Orthorhombic Ti3Ru4Cu from first principles

This crystal was derived from Ti3Ru4Al (Pmmm) by replacing Al by Cu.

Structure relaxed by r2SCAN in our DFT code. Also run on that structure: the hybrid HSE06 (our DFT code). Relaxed separately: PBEsol (our DFT code).

Computing times, on virtual CPUs of a shared AMD EPYC server
Method | k-points | One run
r2SCAN (our DFT code) | 12×8×4 | 82 s on 1 CPU
PBEsol (our DFT code) | 12×8×4 | 48 s on 1 CPU
LAK (VASP) | 12×8×4 | not given
HSE06 (our DFT code) | 10×7×3 | 46 s on 4 CPUs
One run is the wall time to compute the 8-atom cell from scratch, at fixed geometry with those k-points, plus any analysis of its bands, orbitals and charges, which differs between methods.

The resistivity is only the part that phonons cause in a perfect, ordered crystal, by the Boltzmann equation with harmonic phonons and no thermal expansion. In tests, half of 74 compounds measured 1.1 to 2 times r2SCAN's value, or 1.2 to 2.1 times PBEsol's, in part from their defects. A quarter measured more, carbides often several times as much, and a few about a third less than was computed. The mean over directions is the inverse of the mean conductivity, and is near a polycrystal's value. HSE06 tends to make a metal's bands too wide and its moments too large, so a GGA is often nearer to measurement. The density of states is a broadened average over interpolated bands, and can be 20% or more from the value at the Fermi level itself.

The crystal is orthorhombic (Pmmm). Its primitive cell in POSCAR format:
Ti3Ru4Cu
1.0
3.0974 0 0
0 4.2394 0
0 0 8.4764
Cu Ti Ru
1 3 4
Direct
0 0 0.5
0 0 0
0 0.5 0.2631
0 0.5 0.7369
0.5 0.5 0
0.5 0.5 0.5
0.5 0 0.2507
0.5 0 0.7493

Property | Method and value
Formation energy (eV/atom) | r2SCAN gives −0.541, PBEsol gives −0.470
Volume per atom (Å³) | r2SCAN gives 13.91, PBEsol gives 13.67
Resistivity from phonons at 300 K (mean over directions), in μΩ cm | r2SCAN gives 25.7, PBEsol gives 26.7
Bulk modulus (GPa) | PBEsol gives 234
Density of states at E_F (states/eV per atom) | r2SCAN gives 0.63, HSE06 gives 0.43, PBEsol gives 0.67
Shear modulus (GPa) | PBEsol gives 94

It has no band gap in r2SCAN. It has none in HSE06 either.

At 0 K, r2SCAN finds no imaginary vibration in a supercell of 192 atoms.